CsIrSe2 (P-3m1)

CsIrSe2 was derived from KIrS2 (P-3m1) by replacing K by Cs, then replacing S by Se.

Our DFT code relaxed the cell in r2SCAN, with our DFT code's soft PAW datasets, plane waves to 500 eV, Gaussian smearing of 0.02 eV. A copy was also relaxed with the hybrid HSE06 (our DFT code) and PBEsol (our DFT code).

Computing times, on virtual CPUs of a shared AMD EPYC server
Method | k-points | One run
r2SCAN (our DFT code) | 10×10×4 | 28 s on 1 CPU
PBEsol (our DFT code) | 10×10×4 | 22 s on 1 CPU
r2SCAN+D3(BJ)-ATM (our DFT code) | 10×10×4 | 18 s on 1 CPU
RS-DDH (our DFT code) | 6×6×3 | 48 s on 1 CPU
HSE06 (our DFT code) | 4×4×2 | 21 s on 1 CPU
RPA@r2SCAN (VASP) | n/a | not given
One run is the wall time to compute the 4-atom cell from scratch, at fixed geometry with those k-points, plus any analysis of its bands, orbitals and charges, which differs between methods. One run of RS-DDH (our DFT code) leaves out the run for its permittivity. Semilocal runs correct the energies, forces and stresses of HSE06 (our DFT code) for a coarse k-mesh, and a single run's time leaves them out. The RPA's time for a cell covers about twenty starts of its program, on the primitive cell and several k-meshes, which count as one run.

Spin-orbit coupling is left out of the properties listed below, though the crystal holds Ir. The HSE06 k-mesh is coarse, which can put its gap about 0.05 eV off.

data_CsIrSe2
_symmetry_space_group_name_H-M 'P-3m1'
_symmetry_Int_Tables_number 164
_cell_length_a 3.9
_cell_length_b 3.9
_cell_length_c 7.848
_cell_angle_alpha 90
_cell_angle_beta 90
_cell_angle_gamma 120
loop_
_atom_site_label
_atom_site_fract_x
_atom_site_fract_y
_atom_site_fract_z
Se1 0.3333 0.6667 0.3493
Cs1 0 0 0
Ir1 0 0 0.5

Property | r2SCAN | HSE06 | PBEsol
Band gap (eV) | 1.33 | 2.01 | 1.00
Formation energy (eV/atom) | −0.719 | −0.746 | −0.605
Volume per atom (Å³) | 25.84 | 25.59 | 25.09
Mean static permittivity | 11.5 | n/a | 13.3
Bulk modulus (GPa) | n/a | 63 | 64
Harmonic-mean electron mass (m_e) | 0.427 | 0.406 | 0.392

In r2SCAN the gap is indirect; the valence edge is mainly Ir d and Se p. AK13 in the program VASP disagrees on the harmonic-mean electron mass, giving 0.600 m_e.

At 0 K, r2SCAN finds no imaginary vibration at the zone centre. The RPA's numerical error is about 5 meV per atom in a crystal with a clear gap and 15 in one without, or at times three times that, so it doesn't resolve smaller differences. In RPA@r2SCAN (VASP), at the r2SCAN geometry, this crystal's formation energy from the elements is −0.715 eV/atom.